Computed properties of Y3AlAs4 (R3m)

This crystal was modelled from In3AlN4 (R3m; itself made from InN by substitution) by replacing In by Y, then replacing N by As.

Method
Our DFT code relaxed the cell in r2SCAN, with our DFT code's soft PAW datasets, plane waves to 500 eV, Gaussian smearing of 0.02 eV. That geometry also served for the hybrid HSE06 (our DFT code). A copy was also relaxed with PBEsol (our DFT code) and the machine-learned potential SevenNet-0.

Computing times, on virtual CPUs of a shared AMD EPYC server
Method | k-points | One run
r2SCAN (our DFT code) | 7×7×7 | 2 min on 1 CPU
PBEsol (our DFT code) | 7×7×7 | 77 s on 1 CPU
LAK (VASP) | 7×7×7 | not given
HSE06 (our DFT code) | 4×4×4 | 73 s on 2 CPUs
SevenNet-0 | n/a | under 1 s on 1 CPU
One run is the wall time to compute the 8-atom cell from scratch, at fixed geometry with those k-points, plus any analysis of its bands, orbitals and charges, which differs between methods.

A machine-learned potential finds that this structure, once disturbed, distorts and gains at least 329 meV per atom.

Structure
The crystal is trigonal (R3m). Its primitive cell in extended XYZ format, in Å:
8
Lattice="-4.372 0 0 2.186 -3.7863 0 2.186 1.2621 14.9099" pbc="T T T"
As 0 -2.524 12.077
As 0 0 8.146
As -2.186 -1.262 4.954
As 0 -2.524 1.067
Al -2.186 -1.262 7.407
Y 0 -2.524 14.87
Y 0 0 10.983
Y 0 -2.524 3.863

Y has 4 As at 2.75 to 2.84 Å; Al has 4 As at 2.45 to 2.63 Å.

Properties
Property | r2SCAN | HSE06 | PBEsol | SevenNet-0
Band gap (eV) | 1.59 | 1.91 | 1.18 | n/a
Formation energy (eV/atom) | −1.034 | n/a | −0.754 | −0.824
Volume per atom (Å³) | 30.85 | n/a | 30.05 | 31.60
Bulk modulus (GPa) | n/a | n/a | n/a | 52
Harmonic-mean electron mass (m_e) | 0.168 | n/a | 0.148 | n/a
Harmonic-mean hole mass (m_e) | 1.56 | n/a | 1.37 | n/a

In r2SCAN the gap is indirect; the valence edge is mainly As p; the conduction edge is mainly Al s and As s.

Stability
At 0 K, r2SCAN finds a vibration that is very soft or unstable.